Relaxed structures: VRh

In VRh, one V atom in 16 was replaced by Mn, Mo or W. All runs used one cell of 32 atoms, in which the atoms and the lattice relaxed.

Mn substituting for V in VRh (P4/mmm), 1 in 16, relaxed in r2SCAN:
{"group": "I4/mmm", "cell": {"a": 7.669, "c": 14.514}, "sites": [["Mn", "2a", 0, 0, 0], ["Rh", "16n", 0, 0.2475, 0.1272], ["Rh", "16n", 0, 0.25, 0.3822], ["V", "2b", 0, 0, 0.5], ["V", "4c", 0, 0.5, 0], ["V", "4d", 0, 0.5, 0.25], ["V", "4e", 0, 0, 0.2558], ["V", "8f", 0.25, 0.25, 0.25], ["V", "8h", 0.2304, 0.2304, 0]]}

Mn substituting for V in VRh (P4/mmm), 1 in 16, relaxed in PBEsol:
{"group": "I4/mmm", "cell": {"a": 7.614, "c": 14.485}, "sites": [["Mn", "2a", 0, 0, 0], ["Rh", "16n", 0, 0.2476, 0.1266], ["Rh", "16n", 0, 0.2502, 0.3798], ["V", "2b", 0, 0, 0.5], ["V", "4c", 0, 0.5, 0], ["V", "4d", 0, 0.5, 0.25], ["V", "4e", 0, 0, 0.255], ["V", "8f", 0.25, 0.25, 0.25], ["V", "8h", 0.2341, 0.2341, 0]]}

Mn substituting for V in VRh (P4/mmm), 1 in 16, relaxed in HSE06:
{"group": "I4/mmm", "cell": {"a": 7.635, "c": 14.437}, "sites": [["Mn", "2a", 0, 0, 0], ["Rh", "16n", 0, 0.2477, 0.1274], ["Rh", "16n", 0, 0.2493, 0.386], ["V", "2b", 0, 0, 0.5], ["V", "4c", 0, 0.5, 0], ["V", "4d", 0, 0.5, 0.25], ["V", "4e", 0, 0, 0.2569], ["V", "8f", 0.25, 0.25, 0.25], ["V", "8h", 0.2259, 0.2259, 0]]}

Mn substituting for V in VRh (P4/mmm), 1 in 16, relaxed in HISS:
{"group": "I4/mmm", "cell": {"a": 7.628, "c": 14.372}, "sites": [["Mn", "2a", 0, 0, 0], ["Rh", "16n", 0, 0.2477, 0.1277], ["Rh", "16n", 0, 0.2491, 0.388], ["V", "2b", 0, 0, 0.5], ["V", "4c", 0, 0.5, 0], ["V", "4d", 0, 0.5, 0.25], ["V", "4e", 0, 0, 0.2578], ["V", "8f", 0.25, 0.25, 0.25], ["V", "8h", 0.2256, 0.2256, 0]]}

Mo substituting for V in VRh (P4/mmm), 1 in 16, relaxed in r2SCAN:
{"group": "I4/mmm", "cell": {"a": 7.683, "c": 14.613}, "sites": [["Mo", "2a", 0, 0, 0], ["Rh", "16n", 0, 0.25, 0.3773], ["Rh", "16n", 0, 0.2513, 0.1285], ["V", "2b", 0, 0, 0.5], ["V", "4c", 0, 0.5, 0], ["V", "4d", 0, 0.5, 0.25], ["V", "4e", 0, 0, 0.2523], ["V", "8f", 0.25, 0.25, 0.25], ["V", "8h", 0.2433, 0.2433, 0]]}

Mo substituting for V in VRh (P4/mmm), 1 in 16, relaxed in PBEsol:
{"group": "I4/mmm", "cell": {"a": 7.634, "c": 14.56}, "sites": [["Mo", "2a", 0, 0, 0], ["Rh", "16n", 0, 0.2501, 0.3764], ["Rh", "16n", 0, 0.2513, 0.1279], ["V", "2b", 0, 0, 0.5], ["V", "4c", 0, 0.5, 0], ["V", "4d", 0, 0.5, 0.25], ["V", "4e", 0, 0, 0.2518], ["V", "8f", 0.25, 0.25, 0.25], ["V", "8h", 0.2455, 0.2455, 0]]}

Mo substituting for V in VRh (P4/mmm), 1 in 16, relaxed in HSE06:
{"group": "I4/mmm", "cell": {"a": 7.645, "c": 14.545}, "sites": [["Mo", "2a", 0, 0, 0], ["Rh", "16n", 0, 0.2495, 0.3825], ["Rh", "16n", 0, 0.2514, 0.1295], ["V", "2b", 0, 0, 0.5], ["V", "4c", 0, 0.5, 0], ["V", "4d", 0, 0.5, 0.25], ["V", "4e", 0, 0, 0.2543], ["V", "8f", 0.25, 0.25, 0.25], ["V", "8h", 0.2345, 0.2345, 0]]}

Mo substituting for V in VRh (P4/mmm), 1 in 16, relaxed in HISS:
{"group": "I4/mmm", "cell": {"a": 7.642, "c": 14.477}, "sites": [["Mo", "2a", 0, 0, 0], ["Rh", "16n", 0, 0.249, 0.3852], ["Rh", "16n", 0, 0.2512, 0.1302], ["V", "2b", 0, 0, 0.5], ["V", "4c", 0, 0.5, 0], ["V", "4d", 0, 0.5, 0.25], ["V", "4e", 0, 0, 0.2562], ["V", "8f", 0.25, 0.25, 0.25], ["V", "8h", 0.2315, 0.2315, 0]]}

W substituting for V in VRh (P4/mmm), 1 in 16, relaxed in r2SCAN:
{"group": "I4/mmm", "cell": {"a": 7.681, "c": 14.627}, "sites": [["Rh", "16n", 0, 0.2502, 0.3757], ["Rh", "16n", 0, 0.2512, 0.1275], ["V", "2b", 0, 0, 0.5], ["V", "4c", 0, 0.5, 0], ["V", "4d", 0, 0.5, 0.25], ["V", "4e", 0, 0, 0.2515], ["V", "8f", 0.25, 0.25, 0.25], ["V", "8h", 0.2482, 0.2482, 0], ["W", "2a", 0, 0, 0]]}

W substituting for V in VRh (P4/mmm), 1 in 16, relaxed in PBEsol:
{"group": "I4/mmm", "cell": {"a": 7.635, "c": 14.573}, "sites": [["Rh", "16n", 0, 0.2502, 0.3753], ["Rh", "16n", 0, 0.2513, 0.1271], ["V", "2b", 0, 0, 0.5], ["V", "4c", 0, 0.5, 0], ["V", "4d", 0, 0.5, 0.25], ["V", "4e", 0, 0, 0.2512], ["V", "8f", 0.25, 0.25, 0.25], ["V", "8h", 0.2495, 0.2495, 0], ["W", "2a", 0, 0, 0]]}

W substituting for V in VRh (P4/mmm), 1 in 16, relaxed in HSE06:
{"group": "I4/mmm", "cell": {"a": 7.629, "c": 14.597}, "sites": [["Rh", "16n", 0, 0.2501, 0.377], ["Rh", "16n", 0, 0.2511, 0.1284], ["V", "2b", 0, 0, 0.5], ["V", "4c", 0, 0.5, 0], ["V", "4d", 0, 0.5, 0.25], ["V", "4e", 0, 0, 0.2521], ["V", "8f", 0.25, 0.25, 0.25], ["V", "8h", 0.2447, 0.2447, 0], ["W", "2a", 0, 0, 0]]}

W substituting for V in VRh (P4/mmm), 1 in 16, relaxed in HISS:
{"group": "I4/mmm", "cell": {"a": 7.624, "c": 14.532}, "sites": [["Rh", "16n", 0, 0.2501, 0.3798], ["Rh", "16n", 0, 0.2505, 0.1301], ["V", "2b", 0, 0, 0.5], ["V", "4c", 0, 0.5, 0], ["V", "4d", 0, 0.5, 0.25], ["V", "4e", 0, 0, 0.2541], ["V", "8f", 0.25, 0.25, 0.25], ["V", "8h", 0.2402, 0.2402, 0], ["W", "2a", 0, 0, 0]]}
